Crystal record: ZrV3O8 (C2/m)

ZrV3O8 was modelled from HfV3O8 (C2/m; itself made from VO2 by substitution) by replacing Hf by Zr.

Structure relaxed by PBEsol in the program VASP. Relaxed separately: the machine-learned potential MACE-MPA-0.

Computing times, on virtual CPUs of a shared server
Method | k-points | One run
PBEsol (VASP) | 7×7×7 | 2.7 min on 12 CPUs
MACE-MPA-0 | n/a | under 1 s on 1 CPU
One run is the wall time to compute the 12-atom cell from scratch, at fixed geometry with those k-points, plus any analysis of its bands, orbitals and charges, which differs between methods.

The density of states is a broadened average over interpolated bands, and can be 20% or more from the value at the Fermi level itself. PBEsol often misses the gap of magnetic compounds like this one. The spins were started parallel, and another order may lie lower.

data_ZrV3O8
_symmetry_space_group_name_H-M 'C2/m'
_symmetry_Int_Tables_number 12
_cell_length_a 9.143
_cell_length_b 5.915
_cell_length_c 4.62
_cell_angle_alpha 90
_cell_angle_beta 90.8
_cell_angle_gamma 90
loop_
_atom_site_label
_atom_site_fract_x
_atom_site_fract_y
_atom_site_fract_z
O1 0.3976 0.2284 0.2974
O2 0.1504 0 0.1712
O3 0.655 0 0.2049
V1 0.25 0.25 0
V2 0 0.5 0.5
Zr1 0 0 0.5

Property | PBEsol | MACE-MPA-0
Formation energy (eV/atom) | −2.660 | n/a
Spin moment per atom (μB) | 0.25 | n/a
Volume per atom (Å³) | 10.41 | 11.06
Bulk modulus (GPa) | n/a | 212
Density of states within 0.4 eV of E_F (states/eV per atom) | 0.53 | n/a

It has no band gap in PBEsol, and the states at the Fermi level are mainly V d.

At 0 K, MACE-MPA-0 finds it unstable, with imaginary vibration at the zone centre (down to 151i cm⁻¹).